Tetragonal SnCd3Se4 from first principles

This crystal was modelled from SnGe3Se4 (I4/mmm; itself made from GeSe by substitution) by replacing Ge by Cd.

VASP relaxed the cell in r2SCAN, with PBE PAW potentials (Se, Cd, Sn_d), a 500 eV cutoff, Gaussian smearing of 0.1 eV. That geometry also served for RPA@r2SCAN (VASP). A copy was also relaxed with PBEsol (VASP) and the machine-learned potential PET-OMat-S.

Computing times, on virtual CPUs of a shared Intel Xeon server
Method | k-points | One run
r2SCAN (VASP) | 9×9×9 | 5 min on 16 CPUs
PBEsol (VASP) | 9×9×9 | 3.2 min on 2 CPUs
HSE06 (VASP) | 5×5×5 | 54 min on 16 CPUs
RPA@r2SCAN (VASP) | n/a | 3.9 h on 16 CPUs
PET-OMat-S | n/a | under 1 s on 1 CPU
One run is the wall time to compute the 8-atom cell from scratch, at fixed geometry with those k-points, plus any analysis of its bands, orbitals and charges, which differs between methods. The RPA's time for a cell covers about twenty starts of its program, on the primitive cell and several k-meshes, which count as one run.

The RPA's numerical error is about 5 meV per atom in a crystal with a clear gap and 15 in one without, or at times three times that, so it doesn't resolve smaller differences. The density of states is a broadened average over interpolated bands, and can be 20% or more from the value at the Fermi level itself.

Method | Formation energy (eV/atom) | Volume per atom (Å³) | Bulk modulus (GPa) | Density of states at E_F (states/eV per atom)
r2SCAN | −0.585 | 24.02 | n/a | 0.13
PBEsol | −0.468 | 23.26 | n/a | 0.18
RPA@r2SCAN | −0.569 | n/a | n/a | n/a
PET-OMat-S | −0.471 | 24.64 | 55 | n/a

It has no band gap in r2SCAN, and the states at the Fermi level are mainly Se p and Cd s.

At 0 K, PET-OMat-S finds no imaginary vibration in a supercell of 64 atoms.

The crystal is tetragonal (I4/mmm). Its primitive cell in POSCAR format:
SnCd3Se4
1.0
-2.8929 2.8929 5.7403
2.8929 -2.8929 5.7403
2.8929 2.8929 -5.7403
Cd Se Sn
3 4 1
Direct
0.75 0.25 0.5
0.25 0.75 0.5
0.5 0.5 0
0.5 0 0.5
0 0.5 0.5
0.7434 0.7434 0
0.2566 0.2566 0
0 0 0